Cu2CdTiS4 (I-42m)

The starting structure is that of Cu2ZnSnS4 (I-42m), with Zn replaced by Cd and Sn replaced by Ti.

We optimised the atoms and lattice with plane-wave PBEsol, keeping the symmetry. We then ran the hybrid HSE06+D3(BJ) and r2SCAN on the result. For comparison we relaxed it with the machine-learned potential PET-OMat-S.

Computing times, on virtual CPUs of a shared Intel Xeon (Granite Rapids) server
Method | k-points | One run
PBEsol | 7×7×7 | 95 s on 1 CPU
r2SCAN | 7×7×7 | 94 s on 1 CPU
HSE06+D3(BJ) | 4×4×4 | 2.7 min on 2 CPUs
PET-OMat-S | n/a | under 1 s on 1 CPU
One run is the wall time to compute the 8-atom cell from scratch, at fixed geometry with those k-points, plus any analysis of its bands, orbitals and charges, which differs between methods.

The formation energy's elemental references include the S8 molecule.

data_Cu2CdTiS4
_symmetry_space_group_name_H-M 'I-42m'
_symmetry_Int_Tables_number 121
_cell_length_a 5.437
_cell_length_b 5.437
_cell_length_c 10.555
_cell_angle_alpha 90
_cell_angle_beta 90
_cell_angle_gamma 90
loop_
_atom_site_label
_atom_site_fract_x
_atom_site_fract_y
_atom_site_fract_z
S1 0.2314 0.2314 0.3645
Ti1 0 0 0.5
Cu1 0 0.5 0.25
Cd1 0 0 0

Ti has 4 S at 2.28 Å; Cd has 4 S at 2.51 Å; Cu has 4 S at 2.28 Å.

Property | Method and value
Band gap (eV) | PBEsol gives 0.67, HSE06+D3(BJ) gives 1.78, r2SCAN gives 0.89
Formation energy (eV/atom) | PBEsol gives −0.730, PET-OMat-S gives −0.709
Volume per atom (Å³) | PBEsol gives 19.50, PET-OMat-S gives 20.49
Bulk modulus (GPa) | PBEsol gives 83, PET-OMat-S gives 72
Harmonic-mean electron mass (m_e) | PBEsol gives 0.817, r2SCAN gives 0.852
Harmonic-mean hole mass (m_e) | r2SCAN gives 1.07
Shear modulus (GPa) | PBEsol gives 18, PET-OMat-S gives 19

In PBEsol the gap is indirect; the valence edge is mainly Cu d and S p; the conduction edge is mainly Ti d.

At 0 K, PBEsol finds no imaginary vibration at the zone centre.